Relaxed structures: ZnF2

One point defect at a time was put into ZnF2: F interstitial; O interstitial. The perfect cell has 24 atoms. Its lattice was held, and the atoms relaxed.

A neutral F interstitial in ZnF2 (P42/mnm), 24-atom cell, spin-polarized, relaxed in PBEsol (Quantum ESPRESSO):
25
Lattice="-4.7107 4.7107 0 -4.7107 -4.7107 0 4.7107 0 6.265" pbc="T T T"
F -6.099 -1.388 0.063
F -1.439 -1.439 0.063
Zn -4.674 0.036 0.062
Zn 0.006 0.007 0.063
F -3.241 1.47 0.063
F -7.454 0.812 0.566
F -3.683 -0.891 1.609
F -0.906 0.949 1.587
Zn -2.366 2.396 1.61
Zn -2.21 -2.275 1.705
F -5.392 1.05 1.707
F -3.936 3.659 1.687
F -1.353 3.315 3.094
F -3.287 -3.151 3.179
Zn -4.588 0.007 3.209
Zn 0.007 0.123 3.182
F -3.151 1.423 3.211
F -1.394 -1.353 3.297
F -1.052 -3.936 4.703
F 1.051 -0.681 4.683
Zn -2.276 2.5 4.686
Zn -2.314 -2.366 4.78
F -3.761 -0.905 4.804
F -0.891 1.027 4.782
F 0.81 -2.744 5.824

A neutral O interstitial in ZnF2 (P42/mnm), 24-atom cell, relaxed in PBEsol (Quantum ESPRESSO):
25
Lattice="-4.7107 4.7107 0 -4.7107 -4.7107 0 4.7107 0 6.265" pbc="T T T"
F -6.217 -1.262 0.006
Zn -2.316 -2.223 1.468
F -3.801 -0.845 1.51
F -0.951 1.001 1.456
F -5.466 1.17 1.462
Zn -2.394 2.431 1.505
F -3.93 3.75 1.493
F -2.417 -4.417 3.07
O -3.272 -3.222 3.07
F -1.5 -1.289 3.07
Zn -4.722 0.111 3.07
Zn -0.121 0.121 3.07
F -3.227 1.476 3.07
F -1.232 3.153 3.07
F 0.781 -0.96 4.646
F -3.801 -0.845 4.63
Zn -2.394 2.431 4.635
F -0.755 -3.541 4.678
Zn -2.316 -2.223 4.671
F -0.951 1.001 4.684
F 3.205 -1.262 6.134
Zn 0.021 -4.628 6.201
Zn 0.021 0.083 6.204
F -3.209 1.462 6.246
F 1.502 1.462 6.159
